Relaxed structures: HfTiI8

A uniaxial stress strained HfTiI8 along [100]. Positive strain is tensile. Indices refer to the conventional cell of the ordered crystal (P2). The atoms and the rest of the lattice relaxed, so that the only stress is the imposed one.

HfTiI8 (P2), -1% uniaxial strain along [100], relaxed in PBE+D3(BJ) (VASP):
{"group": "P2", "cell": {"a": 6.82, "b": 8.27, "c": 7.036, "beta": 107.62}, "sites": [["Hf", "1b", 0, 0.656, 0.5], ["I", "2e", 0.2349, 0.8714, 0.761], ["I", "2e", 0.2447, 0.3842, 0.7354], ["I", "2e", 0.2641, 0.6089, 0.2628], ["I", "2e", 0.2684, 0.1376, 0.2525], ["Ti", "1d", 0.5, 0.3395, 0.5]]}

HfTiI8 (P2), -0.5% uniaxial strain along [100], relaxed in PBE+D3(BJ) (VASP):
{"group": "P2", "cell": {"a": 6.855, "b": 8.252, "c": 7.043, "beta": 107.86}, "sites": [["Hf", "1b", 0, 0.6558, 0.5], ["I", "2e", 0.2347, 0.8716, 0.7613], ["I", "2e", 0.246, 0.384, 0.7351], ["I", "2e", 0.2631, 0.6093, 0.2634], ["I", "2e", 0.2686, 0.1374, 0.2522], ["Ti", "1d", 0.5, 0.3396, 0.5]]}

HfTiI8 (P2), +0.5% uniaxial strain along [100], relaxed in PBE+D3(BJ) (VASP):
{"group": "P2", "cell": {"a": 6.924, "b": 8.221, "c": 7.059, "beta": 108.35}, "sites": [["Hf", "1b", 0, 0.6553, 0.5], ["I", "2e", 0.2343, 0.872, 0.7618], ["I", "2e", 0.2487, 0.3835, 0.7345], ["I", "2e", 0.2608, 0.61, 0.2645], ["I", "2e", 0.269, 0.1369, 0.2517], ["Ti", "1d", 0.5, 0.3399, 0.5]]}

HfTiI8 (P2), +1% uniaxial strain along [100], relaxed in PBE+D3(BJ) (VASP):
{"group": "P2", "cell": {"a": 6.958, "b": 8.205, "c": 7.067, "beta": 108.6}, "sites": [["Hf", "1b", 0, 0.6551, 0.5], ["I", "2e", 0.2341, 0.8722, 0.7621], ["I", "2e", 0.25, 0.3833, 0.7342], ["I", "2e", 0.2597, 0.6103, 0.265], ["I", "2e", 0.2693, 0.1367, 0.2514], ["Ti", "1d", 0.5, 0.34, 0.5]]}

HfTiI8 (P2), +1% uniaxial strain along [100], other dimensions held, relaxed in PBE+D3(BJ) (VASP):
{"group": "P2", "cell": {"a": 6.958, "b": 8.236, "c": 7.058, "beta": 108.27}, "sites": [["Hf", "1b", 0, 0.655, 0.5], ["I", "2e", 0.2326, 0.8714, 0.7618], ["I", "2e", 0.2487, 0.3839, 0.734], ["I", "2e", 0.2609, 0.6097, 0.2651], ["I", "2e", 0.2707, 0.1374, 0.2516], ["Ti", "1d", 0.5, 0.3401, 0.5]]}
